Relaxed structures: ZrMoCS

The amount of P in ZrMoCS was varied, by putting it in place of one S atom (next to 6 Mo) in cells of 32 and 16 atoms. In each cell the atoms and the lattice relaxed.

P substituting for S (next to 6 Mo) in ZrMoCS (P-6m2), 12.5% P, relaxed in PBEsol (VASP):
{"group": "P-6m2", "cell": {"a": 6.613, "c": 11.582}, "sites": [["C", "2h", "1/3", "2/3", 0.2713], ["C", "6n", 0.3341, 0.1671, 0.2633], ["Mo", "2i", "2/3", "1/3", 0.3506], ["Mo", "6n", 0.158, 0.3159, 0.3523], ["P", "1b", 0, 0, 0.5], ["S", "1e", "2/3", "1/3", 0], ["S", "3j", 0.1677, 0.3354, 0], ["S", "3k", 0.5013, 0.0026, 0.5], ["Zr", "2g", 0, 0, 0.1551], ["Zr", "6n", 0.0006, 0.5003, 0.1594]]}

P substituting for S (next to 6 Mo) in ZrMoCS (P-6m2), 25% P, relaxed in PBEsol (VASP):
16
Lattice="3.3028 0 0 -1.6514 2.8603 0 0 0 23.1526" pbc="T T T"
S 1.651 0.953 0.025
Zr 0 1.907 1.865
C 0 0 3.095
Mo 1.651 0.953 4.129
P 0 1.907 5.788
Mo 1.651 0.953 7.447
C 0 0 8.481
Zr 0 1.907 9.711
S 1.651 0.953 11.551
Zr 0 1.907 13.38
C 0 0 14.634
Mo 1.651 0.953 15.611
S 0 1.907 17.364
Mo 1.651 0.953 19.118
C 0 0 20.095
Zr 0 1.907 21.349
